Relaxed structures: ReSnS2Te2

The amount of As in ReSnS2Te2 was varied, by putting it in place of one Te atom (3-fold site) in cells of 36 and 12 atoms. In each cell the atoms and the lattice relaxed.

As substituting for Te (3-fold site) in ReSnS2Te2 (Imm2), 8.33% As, relaxed in PBEsol (VASP):
36
Lattice="0 -8.5507 0.0517 0 -0.0675 11.2815 -10.2332 4.3091 -5.6666" pbc="T T T"
S -8.514 -4.264 -4.63
Sn -10.223 -2.341 -4.178
Te -8.286 0.013 -4.047
Te -3.386 -6.666 -1.346
Te -10.226 -1.817 -1.345
Te -3.418 -1.817 -1.345
Re -8.136 0.054 -1.33
Re -5.508 0.054 -1.33
S -6.822 1.972 -1.259
S -6.822 -1.864 -1.2
S -1.711 -0.008 0.947
S -8.55 0.098 0.951
S -5.094 0.098 0.951
Sn -0.024 -1.969 1.416
Sn -6.822 -1.795 1.408
Sn -6.822 2.041 1.385
Te -1.95 -4.324 1.617
Te -8.775 -4.175 1.656
Te -4.87 -4.175 1.656
As -6.822 -2.978 3.871
Re -2.107 -4.299 4.32
Te -0.025 -2.424 4.269
Te -6.822 2.33 4.275
S -3.396 -6.23 4.432
Re -8.894 -4.34 4.368
Re -4.751 -4.34 4.368
S -10.183 -2.405 4.469
S -3.461 -2.405 4.469
S -1.7 -4.317 6.613
S -5.13 -4.332 6.651
Sn -3.387 -6.278 7.083
Sn -3.421 -2.409 7.103
Te -5.359 -0.055 7.235
Te -1.461 -0.083 7.232
Re -1.304 -0.057 9.934
S -0.015 -1.989 10.047

As substituting for Te (3-fold site) in ReSnS2Te2 (Imm2), 25% As, relaxed in PBEsol (VASP):
12
Lattice="-6.8215 0 0 -3.4108 4.3817 -5.6597 -3.4108 -4.2401 -5.5499" pbc="T T T"
S -11.918 0.204 -10.216
S -8.547 0.204 -10.216
As -6.822 -2.842 -7.29
S -10.232 2.508 -6.856
Te -6.822 2.537 -6.933
S -10.232 -2.297 -6.748
Sn -3.411 2.522 -4.243
Sn -3.411 -2.259 -4.131
Te -8.28 0.103 -4.014
Te -5.363 0.103 -4.014
Re -5.483 0.034 -1.298
Re -1.339 0.034 -1.298
